Crystal record: In4GaAl2As7 (R3m)

In4GaAl2As7 was modelled from In4GaAl2P7 (R3m; itself made from InP by substitution) by replacing P by As.

Structure relaxed by PBE in the program VASP. Relaxed separately: the machine-learned potential MACE-MPA-0.

Computing times, on virtual CPUs of a shared server
Method | k-points | One run
PBE (VASP) | 7×7×7 | 2.7 min on 8 CPUs
MACE-MPA-0 | n/a | under 1 s on 1 CPU
One run is the wall time to compute the 14-atom cell from scratch, at fixed geometry with those k-points, plus any analysis of its bands, orbitals and charges, which differs between methods.

Method | Formation energy (eV/atom) | Volume per atom (Å³) | Bulk modulus (GPa)
PBE | −0.298 | 26.98 | n/a
MACE-MPA-0 | −0.297 | 26.93 | 56

It has no band gap in PBE. mBJ in the program VASP has no result, as it failed a test of convergence. The tight-binding model GFN1-xTB has no result, as it failed a test of convergence.

At 0 K, MACE-MPA-0 finds no imaginary vibration in a supercell of 56 atoms.

data_In4GaAl2As7
_symmetry_space_group_name_H-M 'R3m'
_symmetry_Int_Tables_number 160
_cell_length_a 4.238
_cell_length_b 4.238
_cell_length_c 72.838
_cell_angle_alpha 90
_cell_angle_beta 90
_cell_angle_gamma 120
loop_
_atom_site_label
_atom_site_fract_x
_atom_site_fract_y
_atom_site_fract_z
Al1 0 0 0.427
Al2 0 0 0.7158
As1 0 0 0.9654
As2 0 0 0.2486
As3 0 0 0.5372
As4 0 0 0.8207
As5 0 0 0.1039
As6 0 0 0.3928
As7 0 0 0.6819
Ga1 0 0 0.5714
In1 0 0 0.0019
In2 0 0 0.2854
In3 0 0 0.8573
In4 0 0 0.1407

Al has 4 As at 2.47 to 2.56 Å; In has 4 As at 2.63 to 2.68 Å; Ga has 4 As at 2.49 to 2.56 Å.